Relaxed structures: Pt5NiAs

In Pt5NiAs, one As atom in 4 was replaced by Zn or Ge. All runs used one cell of 28 atoms, in which the atoms and the lattice relaxed.

Zn substituting for As in Pt5NiAs (Pmmm), 1 in 4, spin-polarized, relaxed in PBEsol:
{"group": "Cmmm", "cell": {"a": 7.688, "b": 14.326, "c": 7.701}, "sites": [["As", "2b", 0, 0.5, 0], ["As", "2c", 0, 0.5, 0.5], ["As", "2d", 0, 0, 0.5], ["Ni", "8m", 0.25, 0.25, 0.2486], ["Pt", "4i", 0, 0.2482, 0], ["Pt", "4j", 0, 0.2506, 0.5], ["Pt", "8n", 0, 0.1152, 0.251], ["Pt", "8n", 0, 0.3848, 0.2503], ["Pt", "8p", 0.2491, 0.3842, 0], ["Pt", "8q", 0.2498, 0.3853, 0.5], ["Zn", "2a", 0, 0, 0]]}

Zn substituting for As in Pt5NiAs (Pmmm), 1 in 4, spin-polarized, relaxed in r2SCAN (doubtful: the run may have ended in a false, metastable or unconverged electronic or spin state):
{"group": "Cmmm", "cell": {"a": 7.759, "b": 14.358, "c": 7.791}, "sites": [["As", "2b", 0, 0.5, 0], ["As", "2c", 0, 0.5, 0.5], ["As", "2d", 0, 0, 0.5], ["Ni", "8m", 0.25, 0.25, 0.2489], ["Pt", "4i", 0, 0.248, 0], ["Pt", "4j", 0, 0.2507, 0.5], ["Pt", "8n", 0, 0.1128, 0.2508], ["Pt", "8n", 0, 0.3834, 0.2501], ["Pt", "8p", 0.2488, 0.385, 0], ["Pt", "8q", 0.249, 0.386, 0.5], ["Zn", "2a", 0, 0, 0]]}

Zn substituting for As in Pt5NiAs (Pmmm), 1 in 4, spin-polarized, relaxed in HSE06 (doubtful: the run may have ended in a false, metastable or unconverged electronic or spin state):
{"group": "Cmmm", "cell": {"a": 7.779, "b": 14.29, "c": 7.801}, "sites": [["As", "2a", 0, 0, 0], ["As", "2b", 0, 0.5, 0], ["As", "2d", 0, 0, 0.5], ["Ni", "8m", 0.25, 0.25, 0.2503], ["Pt", "4i", 0, 0.2486, 0], ["Pt", "4j", 0, 0.2516, 0.5], ["Pt", "8n", 0, 0.1133, 0.2496], ["Pt", "8n", 0, 0.3879, 0.2483], ["Pt", "8p", 0.2495, 0.1112, 0], ["Pt", "8q", 0.2486, 0.1136, 0.5], ["Zn", "2c", 0, 0.5, 0.5]]}

Ge substituting for As in Pt5NiAs (Pmmm), 1 in 4, spin-polarized, relaxed in PBEsol:
{"group": "Cmmm", "cell": {"a": 7.705, "b": 14.287, "c": 7.716}, "sites": [["As", "2b", 0, 0.5, 0], ["As", "2c", 0, 0.5, 0.5], ["As", "2d", 0, 0, 0.5], ["Ge", "2a", 0, 0, 0], ["Ni", "8m", 0.25, 0.25, 0.249], ["Pt", "4i", 0, 0.2491, 0], ["Pt", "4j", 0, 0.2501, 0.5], ["Pt", "8n", 0, 0.1139, 0.25], ["Pt", "8n", 0, 0.3851, 0.2499], ["Pt", "8p", 0.2498, 0.386, 0], ["Pt", "8q", 0.2498, 0.3851, 0.5]]}

Ge substituting for As in Pt5NiAs (Pmmm), 1 in 4, spin-polarized, relaxed in r2SCAN (doubtful: the run may have ended in a false, metastable or unconverged electronic or spin state):
{"group": "Cmmm", "cell": {"a": 7.801, "b": 14.269, "c": 7.81}, "sites": [["As", "2b", 0, 0.5, 0], ["As", "2c", 0, 0.5, 0.5], ["As", "2d", 0, 0, 0.5], ["Ge", "2a", 0, 0, 0], ["Ni", "8m", 0.25, 0.25, 0.2489], ["Pt", "4i", 0, 0.2491, 0], ["Pt", "4j", 0, 0.2502, 0.5], ["Pt", "8n", 0, 0.1113, 0.2498], ["Pt", "8n", 0, 0.384, 0.2498], ["Pt", "8p", 0.2491, 0.3872, 0], ["Pt", "8q", 0.2491, 0.386, 0.5]]}

Ge substituting for As in Pt5NiAs (Pmmm), 1 in 4, spin-polarized, relaxed in HSE06 (doubtful: the run may have ended in a false, metastable or unconverged electronic or spin state):
{"group": "Cmmm", "cell": {"a": 7.802, "b": 14.191, "c": 7.832}, "sites": [["As", "2a", 0, 0, 0], ["As", "2b", 0, 0.5, 0], ["As", "2d", 0, 0, 0.5], ["Ge", "2c", 0, 0.5, 0.5], ["Ni", "8m", 0.25, 0.25, 0.2508], ["Pt", "4i", 0, 0.2493, 0], ["Pt", "4j", 0, 0.2508, 0.5], ["Pt", "8n", 0, 0.1127, 0.2502], ["Pt", "8n", 0, 0.3903, 0.2497], ["Pt", "8p", 0.2494, 0.1111, 0], ["Pt", "8q", 0.2491, 0.1104, 0.5]]}
